Relaxed structures: NbMo3Se4Te4

In NbMo3Se4Te4, one Mo atom in 9 (next to 6 Se) was replaced by V, Cr or In. All runs used one cell of 36 atoms, in which the atoms and the lattice relaxed.

NbMo3Se4Te4 (P3m1), relaxed in r2SCAN+rVV10:
{"group": "P3m1", "cell": {"a": 3.459, "c": 27.136}, "sites": [["Mo", "1a", 0, 0, 0.6283], ["Mo", "1c", "2/3", "1/3", 0.3783], ["Mo", "1c", "2/3", "1/3", 0.8624], ["Nb", "1a", 0, 0, 0.1317], ["Se", "1a", 0, 0, 0.8039], ["Se", "1c", "2/3", "1/3", 0.1915], ["Se", "1c", "2/3", "1/3", 0.569], ["Se", "1c", "2/3", "1/3", 0.6875], ["Te", "1a", 0, 0, 0.3111], ["Te", "1a", 0, 0, 0.4457], ["Te", "1a", 0, 0, 0.9303], ["Te", "1c", "2/3", "1/3", 0.0604]]}

V substituting for Mo (next to 6 Se) in NbMo3Se4Te4 (P3m1), 1 in 9, relaxed in r2SCAN+rVV10:
{"group": "P31m", "cell": {"a": 6.006, "c": 26.842}, "sites": [["Mo", "2b", "1/3", "2/3", 0.3726], ["Mo", "3c", 0, 0.6663, 0.6188], ["Mo", "3c", 0, 0.6665, 0.14], ["Nb", "1a", 0, 0, 0.868], ["Nb", "2b", "1/3", "2/3", 0.868], ["Se", "1a", 0, 0, 0.1987], ["Se", "2b", "1/3", "2/3", 0.1989], ["Se", "3c", 0, 0.6667, 0.8076], ["Se", "3c", 0, 0.6723, 0.3141], ["Se", "3c", 0, 0.6723, 0.4309], ["Te", "1a", 0, 0, 0.0715], ["Te", "1a", 0, 0, 0.5511], ["Te", "1a", 0, 0, 0.6866], ["Te", "2b", "1/3", "2/3", 0.0715], ["Te", "2b", "1/3", "2/3", 0.5509], ["Te", "2b", "1/3", "2/3", 0.6867], ["Te", "3c", 0, 0.6667, 0.94], ["V", "1a", 0, 0, 0.3726]]}

V substituting for Mo (next to 6 Se) in NbMo3Se4Te4 (P3m1), 1 in 9, relaxed in rVV10:
{"group": "P31m", "cell": {"a": 6.096, "c": 27.005}, "sites": [["Mo", "2b", "1/3", "2/3", 0.3725], ["Mo", "3c", 0, 0.6662, 0.6188], ["Mo", "3c", 0, 0.6664, 0.14], ["Nb", "1a", 0, 0, 0.8683], ["Nb", "2b", "1/3", "2/3", 0.8683], ["Se", "1a", 0, 0, 0.1993], ["Se", "2b", "1/3", "2/3", 0.1994], ["Se", "3c", 0, 0.6667, 0.8072], ["Se", "3c", 0, 0.6724, 0.3133], ["Se", "3c", 0, 0.6725, 0.4314], ["Te", "1a", 0, 0, 0.0706], ["Te", "1a", 0, 0, 0.5503], ["Te", "1a", 0, 0, 0.6874], ["Te", "2b", "1/3", "2/3", 0.0705], ["Te", "2b", "1/3", "2/3", 0.5501], ["Te", "2b", "1/3", "2/3", 0.6875], ["Te", "3c", 0, 0.6667, 0.941], ["V", "1a", 0, 0, 0.3725]]}

Cr substituting for Mo (next to 6 Se) in NbMo3Se4Te4 (P3m1), 1 in 9, spin-polarized, relaxed in r2SCAN+rVV10 (doubtful: the cells may be in different spin or electronic states, so their differences needn't come from the stated change):
{"group": "P31m", "cell": {"a": 6.014, "c": 27.075}, "sites": [["Cr", "1a", 0, 0, 0.3719], ["Mo", "2b", "1/3", "2/3", 0.3718], ["Mo", "3c", 0, 0.6663, 0.6204], ["Mo", "3c", 0, 0.6665, 0.1385], ["Nb", "1a", 0, 0, 0.8685], ["Nb", "2b", "1/3", "2/3", 0.8684], ["Se", "1a", 0, 0, 0.1969], ["Se", "2b", "1/3", "2/3", 0.197], ["Se", "3c", 0, 0.6667, 0.8085], ["Se", "3c", 0, 0.6718, 0.43], ["Se", "3c", 0, 0.6719, 0.3137], ["Te", "1a", 0, 0, 0.0707], ["Te", "1a", 0, 0, 0.5533], ["Te", "1a", 0, 0, 0.6875], ["Te", "2b", "1/3", "2/3", 0.0707], ["Te", "2b", "1/3", "2/3", 0.5531], ["Te", "2b", "1/3", "2/3", 0.6876], ["Te", "3c", 0, 0.6667, 0.9402]]}

Cr substituting for Mo (next to 6 Se) in NbMo3Se4Te4 (P3m1), 1 in 9, spin-polarized, relaxed in rVV10:
{"group": "P31m", "cell": {"a": 6.084, "c": 27.142}, "sites": [["Cr", "1a", 0, 0, 0.3718], ["Mo", "2b", "1/3", "2/3", 0.3717], ["Mo", "3c", 0, 0.666, 0.6203], ["Mo", "3c", 0, 0.6663, 0.1388], ["Nb", "1a", 0, 0, 0.8685], ["Nb", "2b", "1/3", "2/3", 0.8685], ["Se", "1a", 0, 0, 0.1981], ["Se", "2b", "1/3", "2/3", 0.1983], ["Se", "3c", 0, 0.6667, 0.8077], ["Se", "3c", 0, 0.6756, 0.4306], ["Se", "3c", 0, 0.6758, 0.313], ["Te", "1a", 0, 0, 0.0698], ["Te", "1a", 0, 0, 0.5521], ["Te", "1a", 0, 0, 0.6885], ["Te", "2b", "1/3", "2/3", 0.0697], ["Te", "2b", "1/3", "2/3", 0.5517], ["Te", "2b", "1/3", "2/3", 0.6887], ["Te", "3c", 0, 0.6667, 0.9409]]}

In substituting for Mo (next to 6 Se) in NbMo3Se4Te4 (P3m1), 1 in 9, relaxed in r2SCAN+rVV10:
{"group": "P31m", "cell": {"a": 6.083, "c": 26.909}, "sites": [["In", "1a", 0, 0, 0.3717], ["Mo", "2b", "1/3", "2/3", 0.3717], ["Mo", "3c", 0, 0.6669, 0.1383], ["Mo", "3c", 0, 0.6673, 0.6208], ["Nb", "1a", 0, 0, 0.8685], ["Nb", "2b", "1/3", "2/3", 0.8685], ["Se", "1a", 0, 0, 0.1967], ["Se", "2b", "1/3", "2/3", 0.1963], ["Se", "3c", 0, 0.6321, 0.3102], ["Se", "3c", 0, 0.6328, 0.4335], ["Se", "3c", 0, 0.6666, 0.8089], ["Te", "1a", 0, 0, 0.0705], ["Te", "1a", 0, 0, 0.5532], ["Te", "1a", 0, 0, 0.6879], ["Te", "2b", "1/3", "2/3", 0.0705], ["Te", "2b", "1/3", "2/3", 0.5538], ["Te", "2b", "1/3", "2/3", 0.6878], ["Te", "3c", 0, 0.6667, 0.9398]]}

In substituting for Mo (next to 6 Se) in NbMo3Se4Te4 (P3m1), 1 in 9, relaxed in rVV10:
{"group": "P31m", "cell": {"a": 6.182, "c": 26.983}, "sites": [["In", "1a", 0, 0, 0.3708], ["Mo", "2b", "1/3", "2/3", 0.3724], ["Mo", "3c", 0, 0.6672, 0.1384], ["Mo", "3c", 0, 0.6675, 0.6204], ["Nb", "1a", 0, 0, 0.8686], ["Nb", "2b", "1/3", "2/3", 0.8686], ["Se", "1a", 0, 0, 0.1978], ["Se", "2b", "1/3", "2/3", 0.1971], ["Se", "3c", 0, 0.6284, 0.3094], ["Se", "3c", 0, 0.6317, 0.4348], ["Se", "3c", 0, 0.6666, 0.8082], ["Te", "1a", 0, 0, 0.0696], ["Te", "1a", 0, 0, 0.5518], ["Te", "1a", 0, 0, 0.6885], ["Te", "2b", "1/3", "2/3", 0.0697], ["Te", "2b", "1/3", "2/3", 0.5526], ["Te", "2b", "1/3", "2/3", 0.6883], ["Te", "3c", 0, 0.6667, 0.9407]]}
